Crystal record: Cr4Co8Ga3Al (R-3m)

The starting structure is that of Fe4Co8GaSi3 (R-3m), with Fe replaced by Cr, Ga replaced by Al, and Si replaced by Ga.

Method
VASP relaxed the atoms and the lattice in PBE, with PBE PAW potentials (Al, Cr_pv, Co, Ga_d), a 520 eV cutoff, Gaussian smearing of 0.1 eV and 7×7×7 k-points along the computed cell's own vectors. The spins are collinear and spin–orbit coupling is left out, so no moment has an orbital part. An atom's moment is the part within a sphere round it, so the atoms' moments needn't add up to the cell's. In a test, such moments on V to Ni lay typically 0.2 to 0.4 μB from measured ordered moments. In a test, a search of spin orders like the one below ended with antiparallel spins for three in four known antiferromagnets, and with parallel ones for seven in eight ferromagnets.

Computing times, on virtual CPUs of a shared server
Method | k-points | Work | Runs | Total CPU time
PBE (VASP) | 7×7×7 | 1 cell of 16 atoms, relaxed | 4 | 4.6 h
A total includes any relaxation, mostly from another method's geometry, and further runs for band edges, spin states, other properties or references, whose cells and meshes can differ.

The PBE formation energy is against the pure elements, each relaxed by the same method, and has no fitted corrections. In a test on known compounds, such values lay typically 0.05 eV per atom from measured enthalpies, and over 0.18 in one case of ten. It doesn't show whether the crystal is stable against other compounds.

Structure
The crystal is trigonal, R-3m (No. 166, hexagonal axes), with a = 4.042 Å, c = 39.616 Å. These and the sites are of the conventional cell, and the computed one has 16 atoms.

Element | Site | Position | Spin moment in PBE (μB)
Al | 3a | 0, 0, 0 | −0.03
Cr | 6c | 0, 0, 0.1250 | 1.62
Cr | 6c | 0, 0, 0.3749 | 1.56
Co | 6c | 0, 0, 0.1875 | 0.75
Co | 6c | 0, 0, 0.4374 | 0.75
Co | 6c | 0, 0, 0.3128 | 0.79
Co | 6c | 0, 0, 0.0621 | 0.74
Ga | 6c | 0, 0, 0.2501 | −0.07
Ga | 3b | 0, 0, 1/2 | −0.07

Results
Property | Method and value
Net spin moment of the 16-atom cell | PBE gives 12.07 μB
Formation energy | PBE gives −0.145 eV/atom
Volume | PBE gives 11.68 Å³ per atom

In PBE the state given has parallel spins, and no gap or one of under 0.1 eV. Its spins started with sizes of 3 μB on Cr and 2.5 μB on Co. The crystal was first relaxed from a start with parallel spins, and two other patterns of signs were then tried at that geometry. The first state is the one given. The nearest other had antiparallel spins that don't cancel, with a net moment of 1.63 μB for this cell, and lay 132 meV per atom of Co or Cr above it. An order that wasn't tried may lie lower. The relaxation kept the symmetry of the atoms and their starting spins. Any distortions of under 0.02 Å were then averaged out.